Relaxed structures: Na6CSe

In Na6CSe, every Se atom was replaced by S or Te. Each began in the structure of Na6CSe, and the atoms and the lattice relaxed within its symmetry.

Na6CS (P-6m2), held on the lattice of Na6CSe, relaxed in PBEsol (GPAW):
{"group": "P-6m2", "cell": {"a": 4.861, "c": 8.741}, "sites": [["C", "1f", "2/3", "1/3", 0.5], ["Na", "1a", 0, 0, 0], ["Na", "1b", 0, 0, 0.5], ["Na", "2h", "1/3", "2/3", 0.3432], ["Na", "2i", "2/3", "1/3", 0.2105], ["S", "1c", "1/3", "2/3", 0]]}
